Computed properties of Al4BP5 (R3m)

This crystal was built from Al4BAs5 (R3m; itself made from AlAs by substitution) by replacing As by P.

How was it computed?
r2SCAN: meta-GGA DFT (our DFT code), gave the structure
HSE06: hybrid DFT (our DFT code), relaxed for itself
PBEsol: plane-wave DFT (our DFT code), relaxed for itself
SevenNet-0: machine-learned potential, relaxed for itself

Computing times, on virtual CPUs of a shared AMD EPYC server
Method | k-points | One run
r2SCAN (our DFT code) | 8×8×8 | 95 s on 1 CPU
r2SCAN (VASP) | 8×8×8 | not given
PBEsol (our DFT code) | 8×8×8 | 64 s on 1 CPU
TM (VASP) | 8×8×8 | not given
DD-r2SCANH (our DFT code) | 4×4×4 | 32 s on 2 CPUs
HSE06 (our DFT code) | 8×8×8 | 53 s on 8 CPUs
SevenNet-0 | n/a | under 1 s on 1 CPU
One run is the wall time to compute the 10-atom cell from scratch, at fixed geometry with those k-points, plus any analysis of its bands, orbitals and charges, which differs between methods. One run of DD-r2SCANH (our DFT code) leaves out the run for its permittivity.

The formation energy's elemental references include orthorhombic P.

Where are the atoms?
data_Al4BP5
_symmetry_space_group_name_H-M 'R3m'
_symmetry_Int_Tables_number 160
_cell_length_a 3.752
_cell_length_b 3.752
_cell_length_c 46.404
_cell_angle_alpha 90
_cell_angle_beta 90
_cell_angle_gamma 120
loop_
_atom_site_label
_atom_site_fract_x
_atom_site_fract_y
_atom_site_fract_z
B1 0 0 0.6017
Al1 0 0 0.9961
Al2 0 0 0.204
Al3 0 0 0.8014
Al4 0 0 0.3987
P1 0 0 0.6442
P2 0 0 0.2551
P3 0 0 0.8522
P4 0 0 0.4496
P5 0 0 0.047

Al has 4 P at 2.33 to 2.37 Å; B has 4 P at 1.97 to 2.25 Å.

What does the calculation predict?
Property | r2SCAN | HSE06 | PBEsol | SevenNet-0
Band gap (eV) | 1.38 | 1.88 | 1.07 | n/a
Formation energy (eV/atom) | −0.520 | −0.505 | −0.379 | −0.445
Volume per atom (Å³) | 18.86 | 18.77 | 18.71 | 18.93
Bulk modulus (GPa) | n/a | n/a | n/a | 89
Harmonic-mean electron mass (m_e) | 0.212 | n/a | n/a | n/a
Harmonic-mean hole mass (m_e) | 0.35 | 0.35 | 0.34 | n/a

In r2SCAN the gap is direct; the valence edge is mainly P p; the conduction edge is mainly B s and P s.

What is known of its stability?
At 0 K, PBEsol finds no imaginary vibration at the zone centre.